Relaxed structures: Pb3Ti2SnO9

In Pb3Ti2SnO9, a fraction x of the Ti atoms was replaced by Zr. Every composition used one cell of 15 atoms with 2 of these sites, and the atoms and the lattice relaxed.

Pb3Ti2SnO9 (Cm), relaxed in LAK (VASP):
{"group": "Cm", "cell": {"a": 10.12, "b": 5.67, "c": 7.019, "beta": 91.94}, "sites": [["O", "2a", 0.163, 0, 0.3617], ["O", "2a", 0.3362, 0.5, 0.6675], ["O", "2a", 0.4946, 0, 0.0096], ["O", "4b", 0.0831, 0.2524, 0.6765], ["O", "4b", 0.2499, 0.2604, 0.9984], ["O", "4b", 0.4214, 0.2515, 0.3396], ["Pb", "2a", 0.1314, 0.5, 0.3761], ["Pb", "2a", 0.2882, 0, 0.6819], ["Pb", "2a", 0.4566, 0.5, 0.0107], ["Sn", "2a", 0.3147, 0, 0.1824], ["Ti", "2a", 0.1377, 0.5, 0.8572], ["Ti", "2a", 0.4786, 0.5, 0.5139]]}

Pb3ZrTiSnO9 (Cm), relaxed in PBEsol (Quantum ESPRESSO):
{"group": "Cm", "cell": {"a": 10.115, "b": 5.702, "c": 7.055, "beta": 91.72}, "sites": [["O", "2a", 0.166, 0, 0.3537], ["O", "2a", 0.3244, 0.5, 0.6595], ["O", "2a", 0.4977, 0, 0.0302], ["O", "4b", 0.0776, 0.2385, 0.6661], ["O", "4b", 0.2584, 0.2565, 0.9988], ["O", "4b", 0.4233, 0.2564, 0.3401], ["Pb", "2a", 0.1245, 0.5, 0.3644], ["Pb", "2a", 0.2798, 0, 0.6652], ["Pb", "2a", 0.4623, 0.5, 0.0499], ["Sn", "2a", 0.3199, 0, 0.1806], ["Ti", "2a", 0.4719, 0.5, 0.5252], ["Zr", "2a", 0.1447, 0.5, 0.8514]]}

Pb3ZrTiSnO9 (Cm), relaxed in LAK (VASP):
{"group": "Cm", "cell": {"a": 10.267, "b": 5.777, "c": 7.155, "beta": 91.9}, "sites": [["O", "2a", 0.1694, 0, 0.3553], ["O", "2a", 0.3277, 0.5, 0.6595], ["O", "2a", 0.4942, 0, 0.0254], ["O", "4b", 0.0786, 0.2396, 0.6656], ["O", "4b", 0.2555, 0.2565, 0.0034], ["O", "4b", 0.4235, 0.2556, 0.3385], ["Pb", "2a", 0.1258, 0.5, 0.3665], ["Pb", "2a", 0.2812, 0, 0.6651], ["Pb", "2a", 0.4599, 0.5, 0.0453], ["Sn", "2a", 0.32, 0, 0.1808], ["Ti", "2a", 0.4735, 0.5, 0.5229], ["Zr", "2a", 0.1428, 0.5, 0.8543]]}

Pb3Zr2SnO9 (Cm), relaxed in LAK (VASP):
{"group": "Cm", "cell": {"a": 10.359, "b": 5.913, "c": 7.262, "beta": 90.66}, "sites": [["O", "2a", 0.1685, 0, 0.6357], ["O", "2a", 0.3326, 0.5, 0.304], ["O", "2a", 0.4966, 0, 0.9687], ["O", "4b", 0.086, 0.2392, 0.3179], ["O", "4b", 0.2531, 0.2621, 0.9788], ["O", "4b", 0.4177, 0.2379, 0.6538], ["Pb", "2a", 0.1227, 0.5, 0.6819], ["Pb", "2a", 0.2821, 0, 0.3414], ["Pb", "2a", 0.4475, 0.5, 0.0042], ["Sn", "2a", 0.319, 0, 0.8213], ["Zr", "2a", 0.1467, 0.5, 0.1582], ["Zr", "2a", 0.4807, 0.5, 0.4932]]}
